Computed properties of MgHfPt4Zn2 (P4/mmm)

This crystal was modelled from MgHfRh4Zn2 (P4/mmm) by replacing Rh by Pt.

How was it computed?
Our DFT code relaxed the cell in r2SCAN, with our DFT code's soft PAW datasets, plane waves to 500 eV, Gaussian smearing of 0.1 eV. A copy was also relaxed with PBEsol (our DFT code), the machine-learned potential MACE-MPA-0 and GAM (VASP).

Computing times, on virtual CPUs of a shared AMD EPYC server
Method | k-points | One run
r2SCAN (our DFT code) | 9×9×6 | 70 s on 1 CPU
r2SCAN (VASP) | 9×9×6 | not given
PBEsol (our DFT code) | 9×9×6 | 44 s on 1 CPU
GAM (VASP) | 9×9×6 | not given
r2SCAN+SOC (our DFT code) | 9×9×6 | 90 s on 2 CPUs
HSE06 (our DFT code) | 7×7×5 | 84 s on 6 CPUs
HISS (our DFT code) | 7×7×5 | 90 s on 6 CPUs
MACE-MPA-0 | n/a | under 1 s on 1 CPU
One run is the wall time to compute the 8-atom cell from scratch, at fixed geometry with those k-points, plus any analysis of its bands, orbitals and charges, which differs between methods.

A machine-learned potential finds that this structure, once disturbed, distorts and gains at least 25 meV per atom. GAM is a nonseparable gradient functional of the Minnesota family, made for molecules, including those with transition metals. The density of states is a broadened average over interpolated bands, and can be 20% or more from the value at the Fermi level itself.

Where are the atoms?
data_MgHfPt4Zn2
_symmetry_space_group_name_H-M 'P4/mmm'
_symmetry_Int_Tables_number 123
_cell_length_a 4.636
_cell_length_b 4.636
_cell_length_c 5.793
_cell_angle_alpha 90
_cell_angle_beta 90
_cell_angle_gamma 90
loop_
_atom_site_label
_atom_site_fract_x
_atom_site_fract_y
_atom_site_fract_z
Mg1 0 0 0
Zn1 0 0 0.5
Zn2 0.5 0.5 0
Pt1 0 0.5 0.2446
Hf1 0.5 0.5 0.5

What is known of its stability?
At 0 K, PBEsol finds it unstable, with imaginary vibration at the zone centre (down to 39i cm⁻¹).

What does the calculation predict?
Method | Formation energy (eV/atom) | Volume per atom (Å³) | Density of states at E_F (states/eV per atom) | Highest phonon at Γ (cm⁻¹)
r2SCAN | −0.857 | 15.56 | 0.28 | n/a
PBEsol | −0.781 | 15.35 | 0.30 | 303
MACE-MPA-0 | −0.824 | 15.92 | n/a | 286
GAM | −0.678 | 16.15 | 0.41 | n/a

It has no band gap in r2SCAN. It has none in HSE06 or HISS either. Local-orbital optB88-vdW in the program CP2K has no result, as it failed a test of convergence.